Crystal record: V4Ag5 (I4/mmm)

This crystal was derived from V4Zn5 (I4/mmm) by replacing Zn by Ag.

How was it computed?
Quantum ESPRESSO relaxed the cell in PBEsol, with GBRV 1.5 ultrasoft PBEsol pseudopotentials, cutoffs of 50 Ry for the orbitals and 400 Ry for the density, and Gaussian smearing of 0.1 eV. A copy was also relaxed with the machine-learned potential PET-MAD-S 1.6.

Computing times, on virtual CPUs of a shared server
Method | k-points | One run
PBEsol (Quantum ESPRESSO) | 10×10×10 | 2.1 min on 16 CPUs
PET-MAD-S 1.6 | n/a | under 1 s on 1 CPU
One run is the wall time to compute the 9-atom cell from scratch, at fixed geometry with those k-points, plus any analysis of its bands, orbitals and charges, which differs between methods.

The density of states is a broadened average over interpolated bands, and can be 20% or more from the value at the Fermi level itself.

What does the calculation predict?
Method | Formation energy (eV/atom) | Volume per atom (Å³) | Density of states at E_F (states/eV per atom)
PBEsol | 0.208 | 15.35 | 0.64
PET-MAD-S 1.6 | 0.233 | 15.82 | n/a

It has no band gap in PBEsol, and the states at the Fermi level are mainly V d.

What is known of its stability?
At 0 K, PET-MAD-S 1.6 finds it unstable, with imaginary vibration at the zone centre (down to 29i cm⁻¹). In PBEsol it is unstable against its elements.

Where are the atoms?
data_V4Ag5
_symmetry_space_group_name_H-M 'I4/mmm'
_symmetry_Int_Tables_number 139
_cell_length_a 9.497
_cell_length_b 9.497
_cell_length_c 3.064
_cell_angle_alpha 90
_cell_angle_beta 90
_cell_angle_gamma 90
loop_
_atom_site_label
_atom_site_fract_x
_atom_site_fract_y
_atom_site_fract_z
V1 0 0.3585 0
Ag1 0 0 0
Ag2 0.3327 0.3327 0